Relaxed structures: MoRh4

Films of MoRh4 with (110) faces were cut to different thicknesses. Each has the bulk's composition, and bare surfaces. Indices refer to the conventional cell of the ordered crystal (I4/m). On the cubic axes of the simpler crystal in which Mo and Rh aren't told apart, (110) is of the type {210}. The in-plane lattice was held at the bulk's, and all atoms relaxed.

MoRh4 (I4/m), relaxed in PBEsol:
{"group": "I4/m", "cell": {"a": 6.014, "c": 3.815}, "sites": [["Mo", "2a", 0, 0, 0], ["Rh", "8h", 0.1032, 0.2976, 0.5]]}

The (110) surface of MoRh4 (I4/m), 4.3 Å film, relaxed in r2SCAN:
5
Lattice="4.685 0 0 -1.5698 3.4993 0 0 0 16.4067" pbc="T T F"
Rh 0.707 0.317 6.632
Rh 1.571 2.806 7.418
Mo -0.784 1.75 8.203
Rh 1.546 0.694 8.988
Rh 2.41 3.183 9.775

The (110) surface of MoRh4 (I4/m), 4.3 Å film, relaxed in PBEsol:
5
Lattice="4.661 0.0002 0 -1.5616 3.481 0 0 0 16.4067" pbc="T T F"
Rh 0.702 0.315 6.637
Rh 1.552 2.787 7.416
Mo -0.78 1.741 8.203
Rh 1.549 0.695 8.99
Rh 2.399 3.167 9.77

The (110) surface of MoRh4 (I4/m), 8.5 Å film, relaxed in r2SCAN:
10
Lattice="4.685 0 0 -1.5698 3.4993 0 0 0 20.6581" pbc="T T F"
Rh 0.754 0.338 6.621
Rh 1.578 2.81 7.444
Mo -0.785 1.75 8.149
Rh 1.6 0.718 9.038
Rh 2.366 3.163 9.963
Rh -0.033 2.087 10.695
Rh 2.303 1.033 11.62
Mo 0.003 0.001 12.509
Rh 0.755 2.44 13.215
Rh 3.149 1.413 14.037

The (110) surface of MoRh4 (I4/m), 8.5 Å film, relaxed in PBEsol:
10
Lattice="4.661 0.0002 0 -1.5616 3.481 0 0 0 20.6581" pbc="T T F"
Rh 0.752 0.337 6.641
Rh 1.563 2.792 7.454
Mo 3.877 1.739 8.159
Rh 1.585 0.711 9.051
Rh 2.352 3.146 9.95
Rh -0.03 2.077 10.708
Rh 2.299 1.031 11.607
Mo 0.007 0.003 12.499
Rh 0.759 2.431 13.204
Rh 3.131 1.405 14.017

The (110) surface of MoRh4 (I4/m), 12.8 Å film, relaxed in r2SCAN:
15
Lattice="4.685 0 0 -1.5698 3.4993 0 0 0 24.9095" pbc="T T F"
Rh 0.765 0.343 6.62
Rh 1.577 2.809 7.435
Mo 3.876 1.739 8.073
Rh 1.592 0.714 9.047
Rh 2.342 3.152 9.953
Rh -0.043 2.083 10.72
Rh 2.319 1.04 11.623
Mo 0.002 0.001 12.455
Rh 0.8 2.461 13.287
Rh 3.162 1.418 14.189
Rh 0.778 0.349 14.957
Rh 1.528 2.787 15.862
Mo -0.757 1.762 16.837
Rh 1.542 0.692 17.475
Rh 2.355 3.158 18.289

The (110) surface of MoRh4 (I4/m), 12.8 Å film, relaxed in PBEsol:
15
Lattice="4.661 0.0002 0 -1.5616 3.481 0 0 0 24.9095" pbc="T T F"
Rh 0.761 0.341 6.65
Rh 1.562 2.791 7.456
Mo 3.859 1.731 8.104
Rh 1.577 0.707 9.067
Rh 2.33 3.136 9.952
Rh -0.039 2.073 10.735
Rh 2.311 1.037 11.623
Mo 0.002 0.001 12.455
Rh 0.793 2.446 13.286
Rh 3.142 1.41 14.175
Rh 0.773 0.347 14.957
Rh 1.527 2.776 15.843
Mo -0.756 1.752 16.805
Rh 1.542 0.692 17.453
Rh 2.343 3.142 18.26
